Relaxed structures: CaSi2

In CaSi2, one Si atom in 16 (site 2 of 2) was replaced by Al or As. All runs used one cell of 24 atoms, in which the atoms and the lattice relaxed.

CaSi2 (R-3m), relaxed in r2SCAN (VASP):
{"group": "R-3m", "cell": {"a": 3.87, "c": 30.328}, "sites": [["Ca", "6c", 0, 0, 0.0799], ["Si", "6c", 0, 0, 0.1823], ["Si", "6c", 0, 0, 0.3465]]}

Al substituting for Si (site 2 of 2) in CaSi2 (R-3m), 1 in 16, relaxed in r2SCAN (VASP):
{"group": "R3m", "cell": {"a": 7.791, "c": 30.462}, "sites": [["Al", "3a", 0, 0, 0.1824], ["Ca", "3a", 0, 0, 0.0809], ["Ca", "3a", 0, 0, 0.9187], ["Ca", "9b", 0.0022, 0.5011, 0.081], ["Ca", "9b", 0.1691, 0.3382, 0.253], ["Si", "3a", 0, 0, 0.3466], ["Si", "3a", 0, 0, 0.6539], ["Si", "3a", 0, 0, 0.8182], ["Si", "9b", 0.0002, 0.5001, 0.653], ["Si", "9b", 0.0039, 0.502, 0.1814], ["Si", "9b", 0.1669, 0.3339, 0.6805], ["Si", "9b", 0.1686, 0.3372, 0.151]]}

Al substituting for Si (site 2 of 2) in CaSi2 (R-3m), 1 in 16, relaxed in PBEsol (GPAW):
{"group": "R3m", "cell": {"a": 7.776, "c": 29.836}, "sites": [["Al", "3a", 0, 0, 0.3174], ["Ca", "3a", 0, 0, 0.4203], ["Ca", "3a", 0, 0, 0.5804], ["Ca", "9b", 0.0069, 0.5035, 0.5793], ["Ca", "9b", 0.1675, 0.3351, 0.7533], ["Si", "3a", 0, 0, 0.1535], ["Si", "3a", 0, 0, 0.6823], ["Si", "3a", 0, 0, 0.8455], ["Si", "9b", 0.0004, 0.5002, 0.847], ["Si", "9b", 0.0011, 0.5005, 0.1532], ["Si", "9b", 0.0041, 0.502, 0.6827], ["Si", "9b", 0.1685, 0.337, 0.6513]]}

As substituting for Si (site 2 of 2) in CaSi2 (R-3m), 1 in 16, relaxed in r2SCAN (VASP):
{"group": "R3m", "cell": {"a": 7.752, "c": 30.226}, "sites": [["As", "3a", 0, 0, 0.6823], ["Ca", "3a", 0, 0, 0.4207], ["Ca", "3a", 0, 0, 0.5805], ["Ca", "9b", 0.1674, 0.3348, 0.9122], ["Ca", "9b", 0.1685, 0.3369, 0.7543], ["Si", "3a", 0, 0, 0.1543], ["Si", "3a", 0, 0, 0.3174], ["Si", "3a", 0, 0, 0.8463], ["Si", "9b", 0.167, 0.3341, 0.4866], ["Si", "9b", 0.1674, 0.3349, 0.0165], ["Si", "9b", 0.1675, 0.3349, 0.1795], ["Si", "9b", 0.1729, 0.3459, 0.6503]]}

As substituting for Si (site 2 of 2) in CaSi2 (R-3m), 1 in 16, relaxed in PBEsol (GPAW):
{"group": "R3m", "cell": {"a": 7.727, "c": 29.77}, "sites": [["As", "3a", 0, 0, 0.6826], ["Ca", "3a", 0, 0, 0.4211], ["Ca", "3a", 0, 0, 0.5802], ["Ca", "9b", 0.1674, 0.3348, 0.9119], ["Ca", "9b", 0.1683, 0.3366, 0.7546], ["Si", "3a", 0, 0, 0.1542], ["Si", "3a", 0, 0, 0.3169], ["Si", "3a", 0, 0, 0.8465], ["Si", "9b", 0.1671, 0.3342, 0.4865], ["Si", "9b", 0.1674, 0.3349, 0.1796], ["Si", "9b", 0.1677, 0.3353, 0.0171], ["Si", "9b", 0.1731, 0.3462, 0.6498]]}
